Relaxed structures: TiVRuC

In TiVRuC, every Ti atom was replaced by Nb or Mo. Each began in the structure of TiVRuC, and the atoms and the lattice relaxed within its symmetry.

TiVRuC (P-3m1), relaxed in r2SCAN (our DFT code):
{"group": "P-3m1", "cell": {"a": 2.912, "c": 12.987}, "sites": [["C", "1a", 0, 0, 0], ["C", "1b", 0, 0, 0.5], ["Ru", "2d", "1/3", "2/3", 0.742], ["Ti", "2d", "1/3", "2/3", 0.0958], ["V", "2d", "1/3", "2/3", 0.4122]]}

TiVRuC (P-3m1), relaxed in optB86b-vdW (VASP):
{"group": "P-3m1", "cell": {"a": 2.906, "c": 12.987}, "sites": [["C", "1a", 0, 0, 0], ["C", "1b", 0, 0, 0.5], ["Ru", "2d", "1/3", "2/3", 0.7422], ["Ti", "2d", "1/3", "2/3", 0.0959], ["V", "2d", "1/3", "2/3", 0.4123]]}

TiVRuC (P-3m1), relaxed in r2SCAN+SOC (our DFT code):
{"group": "P-3m1", "cell": {"a": 2.912, "c": 12.991}, "sites": [["C", "1a", 0, 0, 0], ["C", "1b", 0, 0, 0.5], ["Ru", "2d", "1/3", "2/3", 0.742], ["Ti", "2d", "1/3", "2/3", 0.0958], ["V", "2d", "1/3", "2/3", 0.4122]]}

NbVRuC (P-3m1), relaxed in PBEsol (our DFT code):
{"group": "P-3m1", "cell": {"a": 2.945, "c": 13.159}, "sites": [["C", "1a", 0, 0, 0], ["C", "1b", 0, 0, 0.5], ["Nb", "2d", "1/3", "2/3", 0.0979], ["Ru", "2d", "1/3", "2/3", 0.7374], ["V", "2d", "1/3", "2/3", 0.4156]]}

MoVRuC (P-3m1), relaxed in PBEsol (our DFT code):
{"group": "P-3m1", "cell": {"a": 2.889, "c": 13.141}, "sites": [["C", "1a", 0, 0, 0], ["C", "1b", 0, 0, 0.5], ["Mo", "2d", "1/3", "2/3", 0.0933], ["Ru", "2d", "1/3", "2/3", 0.7416], ["V", "2d", "1/3", "2/3", 0.4144]]}

MoVRuC (P-3m1), relaxed in optB86b-vdW (VASP):
{"group": "P-3m1", "cell": {"a": 2.905, "c": 13.204}, "sites": [["C", "1a", 0, 0, 0], ["C", "1b", 0, 0, 0.5], ["Mo", "2d", "1/3", "2/3", 0.0937], ["Ru", "2d", "1/3", "2/3", 0.7411], ["V", "2d", "1/3", "2/3", 0.414]]}

MoVRuC (P-3m1), relaxed in r2SCAN+SOC (our DFT code):
{"group": "P-3m1", "cell": {"a": 2.91, "c": 13.183}, "sites": [["C", "1a", 0, 0, 0], ["C", "1b", 0, 0, 0.5], ["Mo", "2d", "1/3", "2/3", 0.093], ["Ru", "2d", "1/3", "2/3", 0.7415], ["V", "2d", "1/3", "2/3", 0.414]]}
